Computed properties of CaZnPb2As4 (I-4)

This crystal was built from MgZnSn2As4 (I-4) by replacing Sn by Pb, then replacing Mg by Ca.

Structure relaxed by r2SCAN in our DFT code. Also run on that structure: the hybrid HSE06 (our DFT code). Relaxed separately: PBEsol (our DFT code) and the machine-learned potential PET-OMat-S.

Computing times, on virtual CPUs of a shared AMD EPYC server
Method | k-points | One run
r2SCAN (our DFT code) | 9×9×9 | 4.6 min on 2 CPUs
r2SCAN (GPAW) | 9×9×9 | not given
PBEsol (our DFT code) | 9×9×9 | 4.8 min on 1 CPU
HISS (our DFT code) | 5×5×5 | 1.9 min on 4 CPUs
HSE06 (our DFT code) | 9×9×9 | 3.1 min on 16 CPUs
PET-OMat-S | n/a | under 1 s on 1 CPU
One run is the wall time to compute the 8-atom cell from scratch, at fixed geometry with those k-points, plus any analysis of its bands, orbitals and charges, which differs between methods.

Spin-orbit coupling is left out of the properties listed below, though the crystal holds Pb.

Method | Band gap (eV) | Formation energy (eV/atom) | Volume per atom (Å³) | Bulk modulus (GPa)
r2SCAN | 0.00 | −0.242 | 30.23 | n/a
HSE06 | 0.21 | n/a | n/a | n/a
PBEsol | 0.00 | −0.076 | 29.74 | n/a
PET-OMat-S | n/a | −0.129 | 31.34 | 40

It has no band gap in r2SCAN.

At 0 K, PET-OMat-S finds no imaginary vibration in a supercell of 64 atoms.

The crystal is tetragonal (I-4). Its primitive cell in extended XYZ format, in Å:
8
Lattice="-3.1115 3.1115 6.2453 3.1115 -3.1115 6.2453 3.1115 3.1115 -6.2453" pbc="T T T"
Ca 0 0 0
Zn 3.112 0 3.123
As -1.394 1.609 7.942
As 1.609 1.394 4.548
As 4.506 1.502 1.697
As 1.502 1.717 -1.697
Pb 0 0 6.245
Pb 0 3.112 3.123

Ca has 4 As at 2.84 Å; Zn has 4 As at 2.50 Å.